Computed properties of FeV2InN (P4/mmm)

This crystal was modelled from FeCo2InN (P4/mmm) by replacing Co by V.

How was it computed?
Structure relaxed by PBEsol in our DFT code. Also run on that structure: rMGGAC (VASP). Relaxed separately: the machine-learned potential PET-OMat-S.

Computing times, on virtual CPUs of a shared AMD EPYC server
Method | k-points | One run
PBEsol (our DFT code) | 9×9×9 | 34 s on 1 CPU
rMGGAC (VASP) | 9×9×9 | not given
PET-OMat-S | n/a | under 1 s on 1 CPU
PBEsol+DMFT (w2dynamics) | 14×14×14 | not given
One run is the wall time to compute the 5-atom cell from scratch, at fixed geometry with those k-points, plus any analysis of its bands, orbitals and charges, which differs between methods. DMFT's k-points and times are for primitive cells, which can have fewer atoms, and one run covers its bands and all the iterations of its loop.

rMGGAC is the meta-GGA MGGAC with a revised correlation, which also depends on the kinetic energy density. The density of states is a broadened average over interpolated bands, and can be 20% or more from the value at the Fermi level itself. Bulk FeV2InN was computed with parallel spins. At its relaxed geometry under PBEsol, the lower of two antiparallel starts ends within 15 meV per magnetic atom, so the true order is left open.

Where are the atoms?
data_FeV2InN
_symmetry_space_group_name_H-M 'P4/mmm'
_symmetry_Int_Tables_number 123
_cell_length_a 3.948
_cell_length_b 3.948
_cell_length_c 3.898
_cell_angle_alpha 90
_cell_angle_beta 90
_cell_angle_gamma 90
loop_
_atom_site_label
_atom_site_fract_x
_atom_site_fract_y
_atom_site_fract_z
N1 0 0 0.5
Fe1 0 0 0
V1 0 0.5 0.5
In1 0.5 0.5 0

What does the calculation predict?
Formation energy (eV/atom): PBEsol gives −0.443, PET-OMat-S gives −0.366
Spin moment per atom (μB): PBEsol gives 0.35, rMGGAC gives 0.44
Volume per atom (Å³): PBEsol gives 12.15, PET-OMat-S gives 12.69
Bulk modulus (GPa): PBEsol gives 206, PET-OMat-S gives 148
Density of states at E_F (states/eV per atom): PBEsol gives 0.90, rMGGAC gives 0.73
Shear modulus (GPa): PBEsol gives 95, PET-OMat-S gives 68

It has no band gap in PBEsol, and the states at the Fermi level are mainly V d and Fe d. Local-orbital LDA in the program CP2K has no result, as it didn't converge within the allowed steps. r2SCAN in our DFT code has no result, as its electronic state failed the program's own checks. Dynamical mean-field theory (PBEsol+DMFT in w2dynamics; U = 7.2 eV and J = 0.82 eV on Fe d; U = 5.8 eV and J = 0.64 eV on V d; a static U of 6 eV on N p) describes the paramagnet at 600 K. Such results depend on U and J, and some true Mott insulators stay metals. The paramagnet is a metal whose quasiparticles are damped, so its mass enhancement is rough. It has a mass enhancement of 2.5 and unscreened d moments of up to 1.3 μB.

What is known of its stability?
At 0 K, PBEsol finds no imaginary vibration at the zone centre.